Relaxed structures: LuAl3O6

Biaxial strain was applied to LuAl3O6 in the (11-20) plane. Positive strain is tensile. The atoms and the rest of the lattice relaxed, so that the only stress is the imposed one.

LuAl3O6 (R3), relaxed in PBE (GPAW):
{"group": "R3", "cell": {"a": 5.052, "c": 13.422}, "sites": [["Al", "3a", 0, 0, 0.1526], ["Al", "3a", 0, 0, 0.6447], ["Al", "3a", 0, 0, 0.8497], ["Lu", "3a", 0, 0, 0.3728], ["O", "9b", 0.009, 0.3568, 0.91], ["O", "9b", 0.0221, 0.6058, 0.4167]]}

LuAl3O6 (R3), +0.75% biaxial strain in the (11-20) plane, relaxed in PBE (GPAW):
10
Lattice="3.9063 -2.68 2.5055 0.4101 -5.365 -0.0079 3.9102 -2.6871 -2.5191" pbc="T T T"
O 3.404 -4.608 -1.669
O 6.171 -5.203 -1.107
O 3.341 -7.375 -0.945
Al 6.973 -9.092 -0.022
Lu 5.163 -6.746 -0.022
Al 2.929 -3.811 -0.008
Al 1.237 -1.619 -0.004
O 4.677 -3.616 0.739
O 2.367 -5.397 0.91
O 4.872 -6.193 2.02

LuAl3O6 (R3), +1.5% biaxial strain in the (11-20) plane, relaxed in PBE (GPAW):
10
Lattice="3.9334 -2.6961 2.4849 0.4132 -5.405 -0.0165 3.9413 -2.7109 -2.5131" pbc="T T T"
O 3.432 -4.645 -1.669
O 6.209 -5.241 -1.107
O 3.364 -7.429 -0.951
Al 7.028 -9.158 -0.046
Lu 5.205 -6.811 -0.046
Al 2.959 -3.837 -0.016
Al 1.246 -1.638 -0.008
O 4.708 -3.635 0.732
O 2.384 -5.435 0.895
O 4.904 -6.231 1.992

LuAl3O6 (R3), +2.25% biaxial strain in the (11-20) plane, relaxed in PBE (GPAW):
10
Lattice="3.9605 -2.7121 2.4643 0.4162 -5.4449 -0.0255 3.9724 -2.7349 -2.5075" pbc="T T T"
O 3.461 -4.681 -1.67
O 6.246 -5.28 -1.108
O 3.388 -7.482 -0.958
Al 7.083 -9.223 -0.071
Lu 5.247 -6.875 -0.07
Al 2.989 -3.864 -0.025
Al 1.256 -1.658 -0.012
O 4.738 -3.653 0.725
O 2.402 -5.474 0.881
O 4.936 -6.269 1.964

LuAl3O6 (R3), +2.25% biaxial strain in the (11-20) plane, other dimensions held, relaxed in PBE (GPAW):
10
Lattice="3.9665 -2.7235 2.5258 0.4162 -5.4449 0 3.9665 -2.7235 -2.5258" pbc="T T T"
O 3.451 -4.669 -1.669
O 6.24 -5.278 -1.096
O 3.389 -7.467 -0.928
Al 7.084 -9.231 -0.006
Lu 5.254 -6.871 -0.017
Al 2.984 -3.873 0.002
Al 1.26 -1.655 -0.003
O 4.742 -3.664 0.759
O 2.4 -5.476 0.928
O 4.941 -6.276 2.03
